Relaxed structures: ZrSSe

One point defect at a time was put into ZrSSe: S vacancy (site 1 of 3); S-on-Se antisite (site 1 of 3); S-on-Se antisite (site 2 of 3). The perfect cell has 36 atoms. Its lattice was held, and the atoms relaxed.

ZrSSe (P3m1), relaxed in r2SCAN+D3(BJ):
{"group": "P3m1", "cell": {"a": 3.729, "c": 18.027}, "sites": [["S", "1a", 0, 0, 0.2558], ["S", "1b", "1/3", "2/3", 0.4126], ["S", "1b", "1/3", "2/3", 0.746], ["Se", "1a", 0, 0, 0.5795], ["Se", "1a", 0, 0, 0.9127], ["Se", "1b", "1/3", "2/3", 0.0891], ["Zr", "1c", "2/3", "1/3", 0.0009], ["Zr", "1c", "2/3", "1/3", 0.3342], ["Zr", "1c", "2/3", "1/3", 0.6691]]}

A neutral S vacancy (site 1 of 3) in ZrSSe (P3m1), 36-atom cell, spin-polarized, relaxed in r2SCAN+D3(BJ):
{"group": "P3m1", "cell": {"a": 7.458, "c": 18.027}, "sites": [["S", "1a", 0, 0, 0.5872], ["S", "1b", "1/3", "2/3", 0.7442], ["S", "3d", 0.0002, 0.5001, 0.5871], ["S", "3d", 0.0027, 0.5014, 0.2527], ["S", "3d", 0.3336, 0.1668, 0.7441], ["Se", "1a", 0, 0, 0.911], ["Se", "1b", "1/3", "2/3", 0.0873], ["Se", "1b", "1/3", "2/3", 0.423], ["Se", "3d", 0.3305, 0.1653, 0.4184], ["Se", "3d", 0.3311, 0.1655, 0.0885], ["Se", "3d", 0.501, 0.002, 0.9118], ["Zr", "1c", "2/3", "1/3", 0.0015], ["Zr", "1c", "2/3", "1/3", 0.33], ["Zr", "1c", "2/3", "1/3", 0.6654], ["Zr", "3d", 0.1666, 0.3332, 0.6658], ["Zr", "3d", 0.1668, 0.3337, 0.9991], ["Zr", "3d", 0.1718, 0.3436, 0.3324]]}

A neutral S vacancy (site 1 of 3) in ZrSSe (P3m1), 36-atom cell, spin-polarized, relaxed in PBE+D3(BJ):
{"group": "P3m1", "cell": {"a": 7.378, "c": 17.638}, "sites": [["S", "1b", "1/3", "2/3", 0.5841], ["S", "1c", "2/3", "1/3", 0.7471], ["S", "3d", 0.1664, 0.3328, 0.7468], ["S", "3d", 0.3337, 0.1669, 0.5837], ["S", "3d", 0.3356, 0.1678, 0.2498], ["Se", "1b", "1/3", "2/3", 0.9072], ["Se", "1c", "2/3", "1/3", 0.0904], ["Se", "1c", "2/3", "1/3", 0.4258], ["Se", "3d", 0.1685, 0.3369, 0.0921], ["Se", "3d", 0.1687, 0.3374, 0.4218], ["Se", "3d", 0.3303, 0.1652, 0.9085], ["Zr", "1a", 0, 0, 0.0024], ["Zr", "1a", 0, 0, 0.3306], ["Zr", "1a", 0, 0, 0.6651], ["Zr", "3d", 0.0002, 0.5001, 0.6657], ["Zr", "3d", 0.5003, 0.0005, 0.9988], ["Zr", "3d", 0.5054, 0.0108, 0.3317]]}

A neutral S-on-Se antisite (site 1 of 3) in ZrSSe (P3m1), 36-atom cell, relaxed in r2SCAN+D3(BJ):
{"group": "P3m1", "cell": {"a": 7.458, "c": 18.027}, "sites": [["S", "1a", 0, 0, 0.0782], ["S", "1a", 0, 0, 0.7444], ["S", "1c", "2/3", "1/3", 0.2538], ["S", "1c", "2/3", "1/3", 0.5876], ["S", "3d", 0, 0.5, 0.7444], ["S", "3d", 0.1665, 0.333, 0.2535], ["S", "3d", 0.1666, 0.3333, 0.5876], ["Se", "1a", 0, 0, 0.4202], ["Se", "1c", "2/3", "1/3", 0.9124], ["Se", "3d", 0.0002, 0.5001, 0.42], ["Se", "3d", 0.167, 0.3341, 0.9116], ["Se", "3d", 0.5, 0.0001, 0.0883], ["Zr", "1b", "1/3", "2/3", 0.3304], ["Zr", "1b", "1/3", "2/3", 0.666], ["Zr", "1b", "1/3", "2/3", 0.9995], ["Zr", "3d", 0.3311, 0.1655, 0.0007], ["Zr", "3d", 0.3332, 0.1666, 0.3305], ["Zr", "3d", 0.3334, 0.1667, 0.666]]}

A neutral S-on-Se antisite (site 1 of 3) in ZrSSe (P3m1), 36-atom cell, relaxed in PBE+D3(BJ):
{"group": "P3m1", "cell": {"a": 7.378, "c": 17.638}, "sites": [["S", "1a", 0, 0, 0.081], ["S", "1a", 0, 0, 0.7475], ["S", "1c", "2/3", "1/3", 0.2508], ["S", "1c", "2/3", "1/3", 0.5847], ["S", "3d", 0.1665, 0.333, 0.2505], ["S", "3d", 0.1666, 0.3333, 0.5847], ["S", "3d", 0.5, 0, 0.7474], ["Se", "1a", 0, 0, 0.4235], ["Se", "1c", "2/3", "1/3", 0.9088], ["Se", "3d", 0.0002, 0.5001, 0.4234], ["Se", "3d", 0.1672, 0.3344, 0.9082], ["Se", "3d", 0.5002, 0.0005, 0.0917], ["Zr", "1b", "1/3", "2/3", 0.3303], ["Zr", "1b", "1/3", "2/3", 0.666], ["Zr", "1b", "1/3", "2/3", 0.9996], ["Zr", "3d", 0.3309, 0.1655, 0.0006], ["Zr", "3d", 0.3331, 0.1665, 0.3302], ["Zr", "3d", 0.3334, 0.1667, 0.666]]}

A neutral S-on-Se antisite (site 2 of 3) in ZrSSe (P3m1), 36-atom cell, relaxed in r2SCAN+D3(BJ):
{"group": "P3m1", "cell": {"a": 7.458, "c": 18.027}, "sites": [["S", "1a", 0, 0, 0.4114], ["S", "1a", 0, 0, 0.7439], ["S", "1c", "2/3", "1/3", 0.2555], ["S", "1c", "2/3", "1/3", 0.5871], ["S", "3d", 0.0003, 0.5001, 0.7437], ["S", "3d", 0.1665, 0.3329, 0.5869], ["S", "3d", 0.1672, 0.3343, 0.2546], ["Se", "1a", 0, 0, 0.0876], ["Se", "1c", "2/3", "1/3", 0.9111], ["Se", "3d", 0.1667, 0.3333, 0.9111], ["Se", "3d", 0.5, 0.0001, 0.0875], ["Se", "3d", 0.5001, 0.0002, 0.4215], ["Zr", "1b", "1/3", "2/3", 0.3314], ["Zr", "1b", "1/3", "2/3", 0.6652], ["Zr", "1b", "1/3", "2/3", 0.9994], ["Zr", "3d", 0.3311, 0.1655, 0.3324], ["Zr", "3d", 0.3332, 0.1666, 0.6654], ["Zr", "3d", 0.3333, 0.1667, 0.9993]]}

A neutral S-on-Se antisite (site 2 of 3) in ZrSSe (P3m1), 36-atom cell, relaxed in PBE+D3(BJ):
{"group": "P3m1", "cell": {"a": 7.378, "c": 17.638}, "sites": [["S", "1a", 0, 0, 0.4144], ["S", "1a", 0, 0, 0.747], ["S", "1c", "2/3", "1/3", 0.2525], ["S", "1c", "2/3", "1/3", 0.5843], ["S", "3d", 0.0002, 0.5001, 0.7467], ["S", "3d", 0.1665, 0.3329, 0.584], ["S", "3d", 0.1671, 0.3342, 0.2516], ["Se", "1a", 0, 0, 0.0909], ["Se", "1c", "2/3", "1/3", 0.9076], ["Se", "3d", 0.1667, 0.3333, 0.9077], ["Se", "3d", 0.5001, 0.0001, 0.0909], ["Se", "3d", 0.5001, 0.0002, 0.4248], ["Zr", "1b", "1/3", "2/3", 0.3311], ["Zr", "1b", "1/3", "2/3", 0.6654], ["Zr", "1b", "1/3", "2/3", 0.9993], ["Zr", "3d", 0.331, 0.1655, 0.3322], ["Zr", "3d", 0.3331, 0.1666, 0.6654], ["Zr", "3d", 0.3333, 0.1667, 0.9993]]}
